Relaxed structures from a DFT study of Ba on Si's site in Si3N4 (P31c)

They can include metastable forms and reference structures, such as a clean host or a free molecule. Learned potentials proposed many of the starting structures, and made any amorphous part.

A periodic cell (BaN96Si71, charge +1, atomic moments summing to 0.7 μB), relaxed in r2SCAN:
168
Lattice="0 13.4278 0 11.6288 6.7139 0 -3.8763 6.7139 -11.2395" pbc="T T T"
Si -2.206 10.572 -11.214
N 5.33 18.39 -11.153
Si 2.505 23.567 -11.233
N -2.79 8.957 -11.068
N -2.413 13.099 -11.111
N 5.303 13.36 -11.084
N 1.281 11.354 -11.026
N 1.242 15.592 -11.035
Ba 4.286 15.874 -11.037
N -2.639 17.999 -11.015
N 1.4 20.086 -11.027
N 5.072 22.281 -11.022
N 2.705 9.338 -9.706
N -1.583 11.069 -9.672
N 2.871 13.155 -9.711
N -1.164 16.028 -9.73
N 2.228 17.802 -9.715
N -1.045 19.839 -9.718
N 6.65 19.883 -9.666
N 6.057 24.549 -9.715
Si 1.323 12.321 -9.592
Si -1.612 12.785 -9.58
Si 6.131 12.859 -9.602
N 0.003 13.441 -9.605
N 7.748 13.444 -9.632
Si 0.316 15.136 -9.602
Si 7.956 15.198 -9.608
N 6.488 15.963 -9.555
Si -2.58 19.034 -9.613
Si 2.224 19.565 -9.591
N 3.828 20.163 -9.569
Si 4.176 21.853 -9.594
Si 5.15 19.059 -9.529
N 7.743 22.387 -8.769
N 0.017 8.93 -8.737
N 3.859 15.657 -8.532
Si -2.319 16.324 -8.463
Si 7.529 20.701 -8.458
Si -0.236 7.253 -8.433
Si 1.571 9.608 -8.426
Si -1.337 9.942 -8.414
Si 6.391 23.418 -8.439
Si 3.65 13.934 -8.35
Si 5.502 16.318 -8.287
Si 2.491 16.715 -8.348
N -2.629 8.813 -8.242
N 1.219 11.3 -8.212
N -2.459 13.448 -8.246
N 5.288 13.418 -8.196
N 1.224 15.544 -8.201
N -2.678 18.009 -8.235
N 5.027 17.998 -8.195
N 1.4 20.133 -8.206
N 5.108 22.269 -8.213
N -1.048 7.016 -6.91
N 2.184 9.026 -6.899
N -1.157 10.79 -6.9
N 6.583 10.805 -6.906
N 2.806 13.679 -6.869
N -1.693 15.742 -6.944
N 2.683 17.567 -6.863
N 6.727 20.461 -6.913
Si 2.237 7.293 -6.796
Si 0.308 11.716 -6.788
Si 8.052 11.727 -6.817
N -0.018 13.419 -6.788
N 7.737 13.422 -6.799
Si -1.642 14.01 -6.816
Si 6.112 13.994 -6.766
Si 1.296 14.537 -6.78
Si 9.048 14.548 -6.817
N 6.037 15.726 -6.769
Si 4.165 18.46 -6.76
N 3.871 20.157 -6.776
Si 5.194 21.273 -6.792
N -0.003 17.918 -5.967
N 3.869 11.172 -5.909
N 7.741 17.906 -5.914
Si -1.352 16.887 -5.695
Si -0.226 6.175 -5.642
Si 2.514 10.141 -5.613
Si 5.449 10.536 -5.622
Si 3.634 12.85 -5.591
Si 6.393 16.878 -5.561
Si 9.316 17.233 -5.642
Si 1.549 17.261 -5.601
Si 7.519 19.6 -5.639
N 1.414 6.7 -5.413
N 5.097 8.849 -5.397
N 1.238 11.305 -5.4
N 8.989 11.312 -5.441
N 5.278 13.378 -5.395
N 1.213 15.564 -5.409
N 8.937 15.555 -5.422
N 5.112 18.043 -5.392
N 9.163 20.13 -5.429
N -1.155 16.056 -4.187
N -1.037 6.412 -4.117
N 2.71 9.315 -4.082
N 6.086 11.111 -4.089
N 2.822 13.114 -4.072
N 6.585 16.056 -4.05
N 2.172 17.836 -4.08
N 9.972 17.809 -4.133
N 6.704 19.869 -4.109
Si 2.232 6.143 -3.994
N 3.865 6.724 -3.97
Si 4.191 8.42 -3.983
Si 1.301 12.285 -3.97
Si 9.063 12.321 -4.037
Si 6.111 12.853 -3.975
N -0.017 13.421 -3.977
N 7.741 13.434 -3.991
Si 0.304 15.124 -4.002
Si 8.05 15.14 -3.994
Si 5.182 19.037 -3.981
Si 9.993 19.53 -4.037
N 3.865 15.667 -3.169
N -0.022 8.932 -3.114
N 7.785 8.94 -3.024
Si 9.383 9.624 -2.909
Si -0.255 7.246 -2.811
Si 7.532 7.217 -2.818
Si 1.558 9.556 -2.809
Si 6.415 10.011 -2.807
Si 3.629 13.992 -2.819
Si 5.424 16.328 -2.809
Si 2.527 16.699 -2.819
Si 10.277 16.711 -2.832
N 1.395 6.73 -2.622
N 5.136 8.85 -2.593
N 1.219 11.251 -2.595
N 8.968 11.301 -2.648
N 5.262 13.442 -2.598
N 1.219 15.561 -2.61
N 8.96 15.612 -2.619
N 5.107 18.022 -2.601
N 9.126 20.003 -2.627
N 10.026 8.83 -1.528
N 2.807 4.026 -1.275
N 6.729 7.021 -1.265
Si 10.061 7.124 -1.281
N 2.156 8.969 -1.256
N 6.625 10.878 -1.268
Si 8.114 11.878 -1.252
N 10.471 13.73 -1.339
N 2.834 13.788 -1.269
N 5.985 15.752 -1.26
N 10.47 17.525 -1.29
Si 4.219 5.012 -1.178
N 3.882 6.714 -1.189
Si 2.222 7.22 -1.202
Si 5.171 7.84 -1.186
Si 0.341 11.682 -1.172
N 0.057 13.377 -1.185
N 7.684 13.523 -1.231
Si 6.054 14.027 -1.176
Si 1.288 14.597 -1.165
Si 9 14.63 -1.214
N 0.609 5.194 -0.263
N 3.832 11.199 -0.341
N 7.75 17.855 -0.333
Si 10.722 12.605 -0.058
Si 7.516 6.076 -0.014
Si 2.5 10.129 -0.011
Si 5.394 10.605 -0.017
Si 3.616 12.896 -0.009
Si 9.338 17.242 -0.003

A periodic cell (BaN48Si35, charge +1, net moment 1 μB), relaxed in HSE06:
84
Lattice="3.8763 -6.7139 5.6197 -7.7525 0 5.6197 -3.8763 -6.7139 -5.6197" pbc="T T T"
N -3.845 -6.676 -4.011
N -2.623 -8.825 -2.635
N -6.338 -6.71 -2.577
N -2.637 -4.518 -2.626
N -1.571 -11.299 -1.521
N -4.956 -9.248 -1.259
N -1.14 -6.394 -1.324
N -1.117 -2.613 -1.259
Si -3.476 -8.247 -1.243
N -3.911 -6.607 -1.225
N -8.8 -6.383 -1.235
Si -5.535 -6.111 -1.155
Si -2.611 -5.487 -1.218
N -5.615 -4.39 -1.135
Si -6.184 -9.517 -0.015
Si -0.891 -7.504 -0.043
Si -7.979 -7.251 0.011
Si -2.254 -2.882 0.02
N -2.393 -8.444 0.103
Si -5.202 -3.272 0.079
Ba -3.423 -10.972 0.192
N -6.323 -6.777 0.216
N -2.648 -4.555 0.229
N -5.475 -9.036 1.525
N -8.762 -7.005 1.527
N -1.628 -2.288 1.541
Si 0.22 -11.629 1.633
Si -10.295 -7.795 1.603
Si -5.499 -7.278 1.647
N -1.099 -6.918 1.579
N -4.998 -4.078 1.591
Si -1.59 -0.539 1.646
N -1.259 -10.903 1.682
Si -2.583 -7.772 1.715
N -3.899 -6.667 1.689
Si -3.526 -4.983 1.661
N -7.724 -4.503 2.543
N 0.078 -4.468 2.61
N -3.866 -11.183 2.667
Si 1.663 -3.784 2.711
Si -7.982 -6.178 2.835
Si -0.187 -6.186 2.804
Si -6.163 -3.852 2.834
Si -9.054 -3.454 2.836
Si -1.29 -3.392 2.823
Si -4.092 -12.888 2.884
Si -2.232 -10.523 2.945
Si -5.214 -10.126 2.884
N -6.511 -11.27 3.035
N -2.667 -8.836 3.042
N 1.402 -6.841 2.989
N -6.342 -6.723 3.02
N -2.567 -4.555 3.037
N -6.491 -2.152 3.034
Si 2.322 -6.307 4.345
N -4.95 -9.334 4.381
N -0.979 -6.387 4.368
Si -5.495 -6.2 4.42
Si -2.531 -5.566 4.441
N -5.559 -4.455 4.362
Si -6.448 -12.248 4.477
Si -3.513 -8.39 4.482
N -3.83 -6.688 4.455
Si -7.381 -1.729 4.453
N 0.033 -8.982 5.338
N -3.869 -2.216 5.265
N -7.125 -8.2 5.402
Si -0.218 -7.332 5.625
Si -5.199 -3.274 5.568
Si -6.073 -9.547 5.67
N -6.26 -7.031 5.75
N -6.649 -11.161 5.796
N 1.45 -6.771 5.787
N -2.576 -4.529 5.829
N -6.464 -2.124 5.835
N -2.556 -8.769 5.856
N -4.981 -4.089 7.07
N -5.383 -9.069 7.174
N -0.994 -6.967 7.163
Si -3.513 -4.994 7.242
Si -2.525 -7.814 7.292
Si -5.449 -7.365 7.254
N -3.847 -6.687 7.273
N -3.803 -6.749 10.059

A periodic cell (BaN48Si35), relaxed in HSE06:
84
Lattice="3.8763 -6.7139 5.6197 -7.7525 0 5.6197 -3.8763 -6.7139 -5.6197" pbc="T T T"
N -3.845 -6.68 -4.007
N -2.637 -8.838 -2.628
N -6.34 -6.706 -2.579
N -2.63 -4.529 -2.624
N -1.508 -11.268 -1.489
N -4.966 -9.249 -1.264
N -1.138 -6.396 -1.319
N -1.116 -2.631 -1.259
Si -3.485 -8.25 -1.248
N -3.916 -6.605 -1.222
N -8.809 -6.386 -1.237
Si -5.541 -6.11 -1.156
Si -2.611 -5.489 -1.214
N -5.618 -4.387 -1.129
Si -6.185 -9.529 -0.016
Si -0.891 -7.514 -0.04
Si -7.991 -7.257 0.008
Si -2.258 -2.875 0.018
N -2.402 -8.431 0.104
Si -5.204 -3.266 0.08
Ba -3.389 -10.947 0.153
N -6.332 -6.776 0.216
N -2.657 -4.551 0.229
N -5.473 -9.035 1.523
N -8.768 -7.017 1.533
N -1.641 -2.282 1.539
Si 0.229 -11.634 1.627
Si -10.304 -7.817 1.612
Si -5.503 -7.281 1.644
N -1.098 -6.922 1.58
N -5.001 -4.073 1.593
Si -1.598 -0.532 1.631
N -1.235 -10.887 1.696
Si -2.584 -7.766 1.715
N -3.905 -6.663 1.691
Si -3.529 -4.979 1.666
N -7.722 -4.51 2.538
N 0.058 -4.461 2.551
N -3.845 -11.183 2.661
Si -7.985 -6.185 2.835
Si -0.175 -6.165 2.792
Si -6.165 -3.851 2.84
Si 1.679 -3.838 2.802
Si -9.052 -3.46 2.834
Si -1.28 -3.4 2.807
Si -4.098 -12.883 2.882
Si -2.223 -10.52 2.944
Si -5.199 -10.136 2.873
N -6.471 -11.289 3.016
N -2.666 -8.832 3.043
N 1.401 -6.844 2.985
N -6.342 -6.726 3.021
N -2.578 -4.549 3.041
N -6.498 -2.154 3.033
Si 2.326 -6.196 4.322
N -4.949 -9.336 4.374
N -0.977 -6.381 4.362
Si -5.495 -6.202 4.424
Si -2.528 -5.563 4.444
N -5.565 -4.456 4.367
Si -6.477 -12.249 4.467
Si -3.515 -8.388 4.481
N -3.829 -6.687 4.453
Si -7.391 -1.724 4.454
N 0.028 -8.976 5.335
N -3.873 -2.224 5.275
N -7.124 -8.211 5.401
Si -0.201 -7.316 5.618
Si -5.209 -3.282 5.591
Si -6.07 -9.559 5.667
N -6.258 -7.041 5.748
N -6.613 -11.177 5.81
N 1.457 -6.761 5.779
N -2.589 -4.534 5.833
N -6.47 -2.125 5.832
N -2.564 -8.771 5.858
N -4.997 -4.093 7.085
N -5.379 -9.075 7.171
N -0.992 -6.972 7.16
Si -2.527 -7.809 7.292
Si -5.455 -7.367 7.264
N -3.849 -6.688 7.27
Si -3.531 -4.986 7.259
N -3.815 -6.76 10.059

A periodic cell (BaN48Si35, charge -2), relaxed in HSE06:
84
Lattice="3.8763 -6.7139 5.6197 -7.7525 0 5.6197 -3.8763 -6.7139 -5.6197" pbc="T T T"
N -3.843 -6.715 -4.009
N -2.672 -8.848 -2.621
N -6.338 -6.72 -2.578
N -2.598 -4.565 -2.623
N -1.519 -11.31 -1.498
N -5.019 -9.255 -1.297
N -1.016 -6.347 -1.279
N -1.12 -2.641 -1.296
Si -3.502 -8.275 -1.196
N -3.882 -6.597 -1.246
N -8.793 -6.413 -1.245
Si -5.507 -6.106 -1.167
Si -2.532 -5.53 -1.196
N -5.631 -4.385 -1.132
Si -6.186 -9.529 -0.018
Si -0.217 -7.317 -0.033
Si -7.963 -7.246 0.017
Si -2.257 -2.887 -0.007
Si -5.216 -3.26 0.064
Ba -3.405 -10.988 0.156
N -2.718 -8.607 0.191
N -6.3 -6.767 0.22
N -2.639 -4.558 0.227
N -5.538 -9.034 1.545
N -8.75 -7.026 1.543
N -1.015 -6.973 1.52
N -1.648 -2.3 1.52
Si 0.247 -11.674 1.63
Si -10.296 -7.834 1.63
Si -2.528 -7.812 1.608
N -4.984 -4.058 1.575
Si -1.594 -0.549 1.633
N -1.237 -10.973 1.728
Si -5.465 -7.275 1.662
N -3.864 -6.66 1.71
Si -3.52 -4.991 1.658
N -7.717 -4.47 2.473
N 0.058 -4.473 2.563
N -3.856 -11.173 2.668
Si -7.963 -6.152 2.825
Si -0.177 -6.188 2.783
Si -6.158 -3.826 2.807
Si 1.684 -3.827 2.824
Si -9.081 -3.432 2.755
Si -1.284 -3.411 2.803
Si -4.091 -12.878 2.88
Si -2.227 -10.503 2.934
Si -5.223 -10.127 2.889
N -6.46 -11.328 3.023
N -2.641 -8.81 3.046
N 1.388 -6.882 3.008
N -6.306 -6.658 3.026
N -2.576 -4.566 3.035
N -6.504 -2.136 3.011
Si 2.321 -6.225 4.315
N -5.529 -4.38 4.326
N -4.994 -9.315 4.377
N -0.996 -6.401 4.352
Si -2.543 -5.575 4.441
Si -7.396 -1.736 4.442
Si -6.465 -12.282 4.484
Si -3.546 -8.392 4.46
N -3.858 -6.683 4.48
Si -5.503 -6.118 4.473
N -7.654 -8.841 5.134
N 0.025 -8.984 5.316
N -3.867 -2.206 5.274
Si -6.277 -9.569 5.588
Si -0.202 -7.325 5.607
Si -5.199 -3.256 5.592
N -2.575 -8.764 5.848
N 1.461 -6.795 5.778
N -2.605 -4.538 5.83
N -6.474 -2.123 5.827
N -6.531 -11.285 5.855
N -6.327 -6.61 5.873
N -5.503 -9.03 7.099
N -4.978 -4.04 7.1
Si -5.509 -7.308 7.211
N -0.991 -6.974 7.151
Si -2.544 -7.793 7.275
N -3.866 -6.683 7.27
Si -3.542 -4.98 7.27
N -3.817 -6.782 10.053

A periodic cell (BaN48Si35, charge -1, net moment 1 μB), relaxed in HSE06:
84
Lattice="3.8763 -6.7139 5.6197 -7.7525 0 5.6197 -3.8763 -6.7139 -5.6197" pbc="T T T"
N -3.848 -6.71 -4.006
N -2.658 -8.845 -2.629
N -6.335 -6.712 -2.58
N -2.6 -4.565 -2.619
N -1.507 -11.288 -1.491
N -4.997 -9.252 -1.28
N -1.032 -6.344 -1.289
N -1.123 -2.637 -1.283
Si -3.472 -8.272 -1.203
N -3.884 -6.606 -1.236
N -8.795 -6.41 -1.243
Si -5.51 -6.112 -1.164
Si -2.552 -5.523 -1.193
N -5.62 -4.389 -1.133
Si -6.184 -9.528 -0.017
Si -7.968 -7.251 0.015
Si -0.314 -7.264 -0.003
Si -2.26 -2.885 0.004
N -2.555 -8.562 0.14
Si -5.213 -3.263 0.067
Ba -3.401 -10.958 0.161
N -6.306 -6.77 0.218
N -2.638 -4.559 0.232
N -5.512 -9.034 1.538
N -8.759 -7.019 1.537
N -1.648 -2.298 1.529
Si 0.242 -11.677 1.644
Si -10.3 -7.83 1.622
Si -2.533 -7.81 1.614
N -1.019 -6.966 1.555
N -4.988 -4.063 1.579
Si -1.597 -0.55 1.634
N -1.22 -10.926 1.719
Si -5.469 -7.275 1.653
N -3.865 -6.666 1.697
Si -3.522 -4.989 1.661
N -7.72 -4.47 2.477
N 0.056 -4.468 2.568
N -3.852 -11.174 2.678
Si -0.177 -6.172 2.813
Si -7.968 -6.149 2.812
Si -6.161 -3.825 2.811
Si 1.682 -3.828 2.817
Si -9.076 -3.439 2.788
Si -1.284 -3.404 2.813
Si -4.091 -12.881 2.882
Si -2.221 -10.506 2.94
Si -5.22 -10.133 2.878
N -6.467 -11.32 3.021
N -2.657 -8.815 3.037
N 1.393 -6.859 3.004
N -6.32 -6.676 3.019
N -2.577 -4.565 3.039
N -6.511 -2.137 3.012
Si 2.325 -6.21 4.322
N -5.547 -4.395 4.334
N -5.003 -9.306 4.374
N -1 -6.398 4.365
Si -2.548 -5.571 4.446
Si -7.397 -1.733 4.444
Si -6.465 -12.289 4.471
Si -3.537 -8.385 4.461
N -3.866 -6.684 4.477
Si -5.513 -6.131 4.455
N -7.578 -8.802 5.106
N 0.025 -8.982 5.323
N -3.869 -2.213 5.278
Si -6.177 -9.619 5.627
Si -0.203 -7.324 5.616
Si -5.204 -3.262 5.592
N -6.55 -11.281 5.849
N -2.58 -8.77 5.847
N 1.458 -6.781 5.781
N -6.358 -6.722 5.825
N -2.604 -4.537 5.834
N -6.474 -2.122 5.825
N -5.504 -9.039 7.124
N -4.992 -4.064 7.092
Si -5.512 -7.313 7.218
N -0.995 -6.972 7.156
Si -2.545 -7.796 7.275
N -3.874 -6.689 7.26
Si -3.545 -4.985 7.265
N -3.819 -6.777 10.053

A periodic cell (BaN48Si35, charge +2), relaxed in HSE06:
84
Lattice="3.8763 -6.7139 5.6197 -7.7525 0 5.6197 -3.8763 -6.7139 -5.6197" pbc="T T T"
N -3.852 -6.693 -4.034
N -6.286 -6.614 -2.668
N -2.623 -8.832 -2.631
N -2.569 -4.579 -2.611
N -1.484 -11.247 -1.464
N -4.978 -9.217 -1.275
N -3.889 -6.595 -1.251
N -1.058 -6.452 -1.299
N -8.754 -6.443 -1.332
N -5.511 -4.342 -1.274
N -1.12 -2.63 -1.265
Si -3.449 -8.236 -1.24
Si -5.507 -6.098 -1.209
Si -2.544 -5.545 -1.174
Si -6.208 -9.523 -0.044
Si -7.98 -7.259 -0.03
Si -5.196 -3.233 0.033
Si -2.262 -2.88 0.001
Ba -3.456 -10.941 0.073
N -2.379 -8.401 0.103
Si -0.598 -7.403 0.099
N -6.33 -6.732 0.163
N -2.644 -4.552 0.217
N -0.146 -9.414 0.751
N -0.655 -10.318 1.432
N -5.495 -9.015 1.492
N -8.786 -7.006 1.492
N -5.023 -4.062 1.532
N -1.65 -2.286 1.522
Si 0.553 -11.795 1.572
Si -10.29 -7.859 1.592
Si -2.61 -7.695 1.646
Si -5.52 -7.252 1.609
N -1.115 -6.861 1.627
Si -3.546 -4.952 1.648
Si -1.602 -0.56 1.583
N -3.932 -6.623 1.672
N -7.723 -4.518 2.496
N -3.811 -11.137 2.606
N 0.055 -4.433 2.611
Si -4.072 -12.889 2.81
Si -5.249 -10.112 2.824
Si -7.99 -6.196 2.803
Si -0.199 -6.123 2.841
Si -6.17 -3.854 2.806
Si 1.692 -3.825 2.808
Si -9.008 -3.454 2.85
Si -1.301 -3.385 2.814
N -6.452 -11.331 2.971
Si -2.301 -10.368 2.963
N -2.731 -8.743 3.025
N -6.373 -6.753 2.996
N 1.377 -6.82 2.977
N -2.609 -4.534 3.033
N -6.529 -2.162 2.991
Si 2.343 -6.19 4.293
N -5.615 -4.461 4.349
Si -6.404 -12.347 4.375
N -5.094 -9.299 4.354
N -1.034 -6.372 4.37
Si -2.605 -5.56 4.431
Si -7.391 -1.737 4.43
Si -3.608 -8.348 4.485
N -3.946 -6.674 4.48
Si -5.633 -6.216 4.46
N 0.034 -8.957 5.298
N -3.892 -2.226 5.256
Si -0.209 -7.302 5.591
Si -5.225 -3.295 5.572
Si -6.035 -9.726 5.729
N -6.518 -7.064 5.745
N -6.327 -11.393 5.795
N -2.608 -8.788 5.81
N 1.458 -6.73 5.758
N -2.613 -4.531 5.814
N -6.483 -2.135 5.81
N -1.009 -6.972 7.123
N -5.012 -4.093 7.077
N -5.425 -9.077 7.172
Si -5.558 -7.347 7.204
N -3.915 -6.708 7.222
Si -3.56 -5.006 7.223
Si -2.567 -7.814 7.254
N -3.805 -6.774 10.024

A periodic cell (BaN48Si35, charge +1, net moment 1 μB), relaxed in DD-RSH-CAM:
84
Lattice="3.8763 -6.7139 5.6197 -7.7525 0 5.6197 -3.8763 -6.7139 -5.6197" pbc="T T T"
N -3.842 -6.679 -4.017
N -2.634 -8.832 -2.641
N -6.335 -6.701 -2.583
N -2.628 -4.529 -2.632
N -4.957 -9.25 -1.258
N -1.14 -6.395 -1.322
N -1.121 -2.61 -1.258
Si -3.477 -8.246 -1.245
N -3.912 -6.606 -1.233
N -8.799 -6.385 -1.232
Si -5.534 -6.107 -1.158
Si -2.611 -5.489 -1.221
N -5.617 -4.385 -1.134
Si -6.182 -9.519 -0.008
Si -0.887 -7.501 -0.039
Si -7.975 -7.249 0.015
Si -2.258 -2.883 0.023
N -2.388 -8.432 0.097
Si -5.205 -3.27 0.081
Ba -3.423 -10.951 0.21
N -6.318 -6.781 0.21
N -2.66 -4.554 0.223
N -5.479 -9.032 1.53
N -8.761 -7.002 1.531
N -1.628 -2.29 1.542
Si 0.221 -11.632 1.633
Si -10.292 -7.797 1.602
Si -5.498 -7.275 1.644
N -1.099 -6.92 1.582
N -5 -4.075 1.592
Si -1.589 -0.54 1.642
N -1.254 -10.912 1.698
Si -2.584 -7.771 1.709
N -3.898 -6.666 1.686
Si -3.53 -4.982 1.66
N -7.724 -4.502 2.56
N 0.074 -4.469 2.614
N -3.866 -11.184 2.682
Si 1.657 -3.791 2.712
Si -7.979 -6.176 2.84
Si -0.185 -6.187 2.804
Si -6.163 -3.851 2.836
Si -9.054 -3.456 2.838
Si -1.293 -3.395 2.825
Si -4.091 -12.888 2.887
Si -2.235 -10.523 2.947
Si -5.214 -10.128 2.884
N -6.505 -11.278 3.03
N -2.676 -8.837 3.035
N 1.404 -6.841 2.983
N -6.335 -6.71 3.016
N -2.563 -4.564 3.033
N -6.503 -2.154 3.027
N 2.301 -4.59 4.097
Si 2.323 -6.31 4.338
N -4.952 -9.334 4.381
N -0.974 -6.386 4.37
Si -5.489 -6.196 4.419
Si -2.53 -5.569 4.44
N -5.554 -4.448 4.362
Si -6.449 -12.251 4.472
Si -3.514 -8.389 4.477
N -3.828 -6.688 4.451
Si -7.38 -1.731 4.451
N -3.864 -2.213 5.283
N 0.031 -8.982 5.354
N -7.12 -8.195 5.41
Si -0.216 -7.332 5.629
Si -5.192 -3.27 5.57
Si -6.076 -9.546 5.67
N -6.246 -7.038 5.744
N -6.657 -11.162 5.791
N -2.553 -8.762 5.849
N 1.456 -6.777 5.778
N -2.589 -4.531 5.825
N -6.456 -2.118 5.829
N -4.987 -4.086 7.071
N -5.389 -9.072 7.176
N -0.994 -6.969 7.166
Si -3.518 -4.993 7.243
Si -2.527 -7.812 7.288
Si -5.45 -7.368 7.251
N -3.848 -6.687 7.271
N -3.805 -6.754 10.056

A periodic cell (BaN48Si35), relaxed in DD-RSH-CAM:
84
Lattice="3.8763 -6.7139 5.6197 -7.7525 0 5.6197 -3.8763 -6.7139 -5.6197" pbc="T T T"
N -3.843 -6.682 -4.009
N -2.648 -8.844 -2.632
N -6.335 -6.698 -2.583
N -2.618 -4.537 -2.626
N -1.516 -11.28 -1.508
N -4.971 -9.248 -1.266
Si -3.487 -8.247 -1.251
N -1.138 -6.395 -1.318
N -1.117 -2.63 -1.255
N -3.918 -6.604 -1.228
N -8.803 -6.385 -1.236
Si -5.54 -6.108 -1.157
Si -2.612 -5.492 -1.215
N -5.618 -4.385 -1.127
Si -6.188 -9.528 -0.014
Si -0.889 -7.506 -0.036
Si -7.988 -7.253 0.014
Si -2.263 -2.877 0.019
N -2.399 -8.419 0.098
Si -5.206 -3.264 0.082
Ba -3.372 -10.956 0.177
N -6.328 -6.779 0.212
N -2.67 -4.55 0.223
N -5.479 -9.034 1.523
N -8.766 -7.017 1.538
N -1.643 -2.285 1.539
Si 0.24 -11.638 1.628
Si -10.303 -7.817 1.612
Si -5.504 -7.279 1.642
N -1.1 -6.924 1.583
N -5.005 -4.071 1.594
Si -1.595 -0.534 1.63
N -1.222 -10.898 1.721
Si -2.586 -7.765 1.709
N -3.906 -6.664 1.687
Si -3.535 -4.98 1.663
N -7.722 -4.508 2.558
N 0.051 -4.465 2.557
N -3.848 -11.183 2.679
Si -7.984 -6.183 2.838
Si -0.176 -6.169 2.794
Si -6.166 -3.848 2.841
Si 1.671 -3.843 2.79
Si -9.051 -3.458 2.838
Si -1.284 -3.403 2.806
Si -4.095 -12.883 2.883
Si -2.226 -10.521 2.949
Si -5.2 -10.135 2.874
N -6.466 -11.295 3.01
N -2.676 -8.834 3.035
N 1.403 -6.838 2.979
N -6.339 -6.715 3.017
N -2.575 -4.559 3.034
N -6.51 -2.154 3.028
Si 2.327 -6.203 4.319
N -4.95 -9.336 4.374
N -3.829 -6.69 4.447
N -0.975 -6.38 4.364
Si -5.491 -6.199 4.421
Si -2.528 -5.566 4.44
N -5.562 -4.452 4.366
Si -6.474 -12.249 4.465
Si -3.515 -8.39 4.477
Si -7.392 -1.72 4.453
N 0.025 -8.975 5.35
N -3.876 -2.22 5.291
N -7.121 -8.201 5.41
Si -0.2 -7.316 5.623
Si -5.208 -3.28 5.592
Si -6.068 -9.552 5.67
N -6.243 -7.046 5.743
N -6.62 -11.169 5.802
N 1.46 -6.772 5.776
N -2.599 -4.533 5.824
N -6.461 -2.115 5.824
N -2.56 -8.765 5.851
N -4.996 -4.093 7.082
N -5.384 -9.075 7.176
N -0.991 -6.976 7.163
Si -2.528 -7.81 7.288
Si -5.454 -7.369 7.262
N -3.849 -6.689 7.268
Si -3.53 -4.988 7.255
N -3.813 -6.758 10.055

A periodic cell (BaN48Si35, charge -2), relaxed in DD-RSH-CAM:
84
Lattice="3.8763 -6.7139 5.6197 -7.7525 0 5.6197 -3.8763 -6.7139 -5.6197" pbc="T T T"
N -3.843 -6.718 -4.011
N -2.684 -8.85 -2.627
N -6.333 -6.711 -2.581
N -2.583 -4.574 -2.626
N -1.527 -11.322 -1.519
N -5.027 -9.259 -1.3
N -3.883 -6.598 -1.253
N -1.014 -6.347 -1.28
N -1.12 -2.64 -1.291
Si -3.511 -8.277 -1.199
N -8.787 -6.41 -1.238
Si -5.504 -6.104 -1.167
Si -2.532 -5.535 -1.197
N -5.634 -4.383 -1.128
Si -6.188 -9.529 -0.013
Si -0.212 -7.311 -0.03
Si -7.958 -7.246 0.023
Si -2.261 -2.887 -0.004
Si -5.216 -3.258 0.065
Ba -3.402 -10.971 0.159
N -2.723 -8.591 0.186
N -6.296 -6.77 0.216
N -2.65 -4.556 0.219
N -5.541 -9.031 1.548
N -8.75 -7.027 1.545
N -1.018 -6.974 1.519
N -1.65 -2.302 1.521
Si 0.255 -11.68 1.633
Si -10.296 -7.834 1.629
Si -2.532 -7.809 1.604
N -4.987 -4.054 1.575
Si -1.593 -0.551 1.63
Si -5.463 -7.273 1.659
N -3.865 -6.655 1.708
Si -3.525 -4.989 1.654
N -1.226 -10.983 1.751
N -7.715 -4.468 2.495
N 0.052 -4.477 2.565
N -3.857 -11.174 2.695
Si -7.96 -6.151 2.826
Si -0.181 -6.191 2.782
Si -6.157 -3.821 2.81
Si 1.674 -3.83 2.812
Si -9.077 -3.43 2.761
Si -1.288 -3.416 2.802
Si -4.089 -12.879 2.885
Si -2.228 -10.504 2.94
Si -5.226 -10.129 2.888
N -6.458 -11.334 3.019
N -2.652 -8.814 3.039
N 1.388 -6.875 2.999
N -6.301 -6.649 3.022
N -2.574 -4.576 3.028
N -6.515 -2.135 3.008
Si 2.32 -6.231 4.309
N -5.527 -4.376 4.326
N -4.991 -9.321 4.376
N -0.995 -6.402 4.353
Si -2.544 -5.578 4.438
Si -7.397 -1.732 4.44
Si -6.463 -12.284 4.483
Si -3.544 -8.395 4.458
N -3.857 -6.688 4.476
Si -5.498 -6.113 4.469
N -7.643 -8.834 5.159
N 0.024 -8.982 5.33
N -3.868 -2.206 5.291
Si -6.271 -9.571 5.593
Si -0.203 -7.324 5.611
Si -5.199 -3.254 5.594
N -6.539 -11.284 5.849
N -2.57 -8.758 5.844
N 1.461 -6.802 5.774
N -2.616 -4.536 5.822
N -6.465 -2.113 5.819
N -6.316 -6.618 5.866
N -5.496 -9.032 7.102
N -4.98 -4.042 7.097
Si -5.505 -7.31 7.21
N -0.989 -6.975 7.156
Si -2.543 -7.792 7.272
N -3.864 -6.683 7.266
Si -3.543 -4.98 7.267
N -3.818 -6.78 10.049
